Relaxed structures: TaMn2B4

In TaMn2B4, one B atom in 20 (3-fold site) was replaced by C, P or Ga. All runs used one cell of 35 atoms, in which the atoms and the lattice relaxed.

TaMn2B4 (Immm), spin-polarized, relaxed in r2SCAN:
{"group": "Immm", "cell": {"a": 3.022, "b": 3.16, "c": 12.929}, "sites": [["B", "4i", 0, 0, 0.4288], ["B", "4j", 0, 0.5, 0.145], ["Mn", "4j", 0, 0.5, 0.3123], ["Ta", "2a", 0, 0, 0]]}

C substituting for B (3-fold site) in TaMn2B4 (Immm), 1 in 20, spin-polarized, relaxed in PBEsol:
35
Lattice="6.0149 -3.1208 0 3.0068 6.2403 0 -4.5108 -1.5598 6.3669" pbc="T T T"
Ta 3.007 3.12 0
B 4.511 -1.56 0.93
B 1.505 1.56 0.924
B 4.511 1.564 0.924
B 7.518 1.556 0.924
B 4.509 4.68 0.924
B 3.006 -1.56 1.877
B 0.002 1.56 1.877
B 3.007 1.558 1.884
B 6.014 1.56 1.881
B 3.007 4.682 1.884
Mn 4.512 -3.121 2.378
Mn 1.504 0 2.377
Mn 4.51 0 2.378
Mn 1.505 3.119 2.384
Mn 4.509 3.121 2.384
Mn 0 -1.575 3.996
Mn 3.001 -1.562 3.984
Mn 0.007 1.562 3.984
Mn 3.008 1.574 3.996
Mn 0 4.68 3.988
B 1.483 -3.121 4.492
B -1.508 0.005 4.482
B 1.504 0 4.482
B 4.516 -0.005 4.482
B 1.524 3.121 4.492
C 0 -3.12 5.433
B -3.015 0 5.445
B 0 0.006 5.443
B 3.008 -0.006 5.443
B 0.007 3.121 5.445
Ta -1.499 -1.56 6.364
Ta 1.497 -1.561 6.364
Ta 1.51 1.561 6.364
Ta 4.506 1.559 6.364

C substituting for B (3-fold site) in TaMn2B4 (Immm), 1 in 20, spin-polarized, relaxed in r2SCAN (doubtful):
35
Lattice="6.0214 -3.1661 0 3.0109 6.3326 0 -4.5162 -1.5833 6.4457" pbc="T T T"
Ta 3.01 0.005 0
Ta 6.019 0.003 0.001
Ta 3.011 3.166 0
Ta 6.024 3.163 0.001
Ta 3.012 6.327 0
B 4.516 -1.583 0.91
B 1.505 1.586 0.919
B 4.515 1.587 0.92
B 7.528 1.579 0.92
B 4.517 4.747 0.919
B 3.011 -1.583 1.861
B 0 1.583 1.861
B 3.011 1.581 1.867
B 6.022 1.583 1.869
B 3.011 4.752 1.867
Mn 4.513 -3.165 2.413
Mn 1.505 0 2.411
Mn 4.519 -0.001 2.413
Mn 1.507 3.165 2.424
Mn 4.514 3.168 2.424
Mn -0.001 -1.583 4.028
Mn 3.002 -1.58 4.025
Mn 0.009 1.58 4.025
Mn 3.012 1.584 4.028
Mn 0 4.749 4.03
B 1.471 -3.166 4.591
B -1.514 0.007 4.572
B 1.505 0 4.571
B 4.525 -0.007 4.572
B 1.54 3.166 4.591
C 0 -3.166 5.537
B -3.025 0.001 5.528
B -0.003 0.005 5.53
B 3.013 -0.005 5.53
B 0.014 3.165 5.528

P substituting for B (3-fold site) in TaMn2B4 (Immm), 1 in 20, spin-polarized, relaxed in PBEsol:
35
Lattice="6.0945 -3.1363 0 3.0502 6.2781 0 -4.5723 -1.5709 6.4189" pbc="T T T"
Ta 0.022 -0.018 0.022
Ta 3.026 0.019 0.022
Ta 6.119 0.02 0.023
Ta 3.049 3.14 0.005
Ta 6.073 3.122 0.023
B 1.525 1.573 0.938
B 4.57 1.569 0.937
B 7.622 1.574 0.937
B 4.573 4.706 0.938
B 4.571 -1.568 1.026
B 3.033 -1.567 1.917
B 0.015 1.568 1.917
B 3.049 1.576 1.894
B 6.096 1.571 1.905
B 3.049 4.704 1.894
Mn 4.565 -3.144 2.409
Mn 1.524 0.001 2.404
Mn 4.578 0.009 2.409
Mn 1.524 3.139 2.383
Mn 4.574 3.14 2.383
Mn 3.068 -1.555 4.024
Mn 0.008 -1.481 3.99
Mn 3.04 1.482 3.99
Mn -0.02 1.556 4.024
Mn 0.002 4.708 4.018
B 1.679 -3.123 4.422
B 1.369 3.124 4.422
B -1.514 0.006 4.535
B 1.524 0.001 4.538
B 4.562 -0.005 4.535
P -0.001 -3.138 5.395
B -3.023 0.004 5.497
B 0 0.012 5.504
B 3.047 -0.011 5.504
B -0.024 3.134 5.497

P substituting for B (3-fold site) in TaMn2B4 (Immm), 1 in 20, spin-polarized, relaxed in r2SCAN (doubtful):
35
Lattice="6.1093 -3.1776 0 3.0563 6.3584 0 -4.5828 -1.5904 6.4962" pbc="T T T"
Ta 0.023 -0.02 0.022
Ta 3.032 0.02 0.022
Ta 6.136 0.02 0.022
Ta 3.056 3.18 0.006
Ta 6.084 3.161 0.022
B 1.529 1.592 0.932
B 4.581 1.588 0.929
B 7.64 1.594 0.929
B 4.583 4.767 0.932
B 4.582 -1.588 1.026
B 3.039 -1.587 1.903
B 0.016 1.587 1.903
B 3.057 1.596 1.88
B 6.11 1.591 1.892
B 3.054 4.763 1.88
Mn 4.58 -3.182 2.444
Mn 1.527 0 2.441
Mn 4.584 0.005 2.444
Mn 1.524 3.179 2.423
Mn 4.587 3.18 2.423
Mn 0.006 -1.521 4.031
Mn 3.049 1.522 4.031
Mn 3.073 -1.582 4.064
Mn -0.018 1.583 4.064
Mn 0.001 4.768 4.059
B 1.68 -3.168 4.519
B 1.375 3.169 4.519
B -1.514 0.006 4.623
B 1.527 0 4.624
B 4.569 -0.005 4.623
P -0.001 -3.179 5.489
B -3.027 0.003 5.579
B 0.001 0.011 5.582
B 3.054 -0.01 5.582
B -0.027 3.175 5.579

Ga substituting for B (3-fold site) in TaMn2B4 (Immm), 1 in 20, spin-polarized, relaxed in PBEsol:
35
Lattice="6.1188 -3.1532 0 3.0636 6.3146 0 -4.5912 -1.5807 6.4471" pbc="T T T"
Ta 0.039 -0.038 0.037
Ta 3.021 0.039 0.037
Ta 6.163 0.041 0.042
Ta 6.08 3.122 0.042
Ta 3.062 3.158 0.012
B 1.525 1.586 0.94
B 4.587 1.574 0.945
B 7.655 1.589 0.945
B 4.599 4.731 0.94
B 4.59 -1.576 1.049
B 3.049 -1.576 1.919
B 0.011 1.577 1.919
B 3.059 1.585 1.887
B 6.121 1.582 1.913
B 3.065 4.731 1.887
Mn 4.58 -3.161 2.423
Mn 1.53 0.001 2.412
Mn 4.599 0.01 2.423
Mn 1.531 3.157 2.4
Mn 4.593 3.159 2.4
Mn 3.091 -1.559 4.046
Mn 0.006 -1.389 3.952
Mn 3.054 1.391 3.952
Mn -0.031 1.561 4.046
Mn 0.003 4.735 4.032
B 1.736 -3.129 4.436
B 1.325 3.131 4.436
B -1.521 0.009 4.569
B 1.53 0.001 4.568
B 4.581 -0.007 4.569
Ga -0.002 -3.157 5.388
B -3.036 0.007 5.532
B -0.001 0.003 5.539
B 3.061 -0.002 5.539
B -0.022 3.148 5.532

Ga substituting for B (3-fold site) in TaMn2B4 (Immm), 1 in 20, spin-polarized, relaxed in r2SCAN (doubtful):
35
Lattice="6.1313 -3.196 0 3.0695 6.3995 0 -4.6004 -1.6017 6.5345" pbc="T T T"
Ta 0.039 -0.041 0.039
Ta 3.027 0.043 0.039
Ta 6.179 0.046 0.039
Ta 3.068 3.2 0.01
Ta 6.089 3.159 0.039
B 1.528 1.605 0.932
B 4.596 1.592 0.937
B 7.671 1.613 0.937
B 4.608 4.796 0.932
B 4.599 -1.597 1.052
B 3.054 -1.597 1.908
B 0.012 1.598 1.908
B 3.064 1.605 1.881
B 6.134 1.602 1.903
B 3.072 4.796 1.881
Mn 1.534 3.199 2.443
Mn 4.602 3.201 2.443
Mn 4.594 -3.197 2.461
Mn 1.533 0.001 2.452
Mn 4.604 0.002 2.461
Mn 0.01 -1.443 4.004
Mn 3.057 1.444 4.004
Mn 3.098 -1.588 4.089
Mn -0.031 1.589 4.089
Mn 0.002 4.798 4.075
B 1.734 -3.178 4.533
B 1.332 3.18 4.533
B -1.519 0.004 4.666
B 1.533 0.001 4.663
B 4.585 -0.003 4.666
Ga -0.002 -3.199 5.497
B -3.04 0.005 5.622
B 0.001 0 5.626
B 3.066 0.002 5.626
B -0.024 3.193 5.622
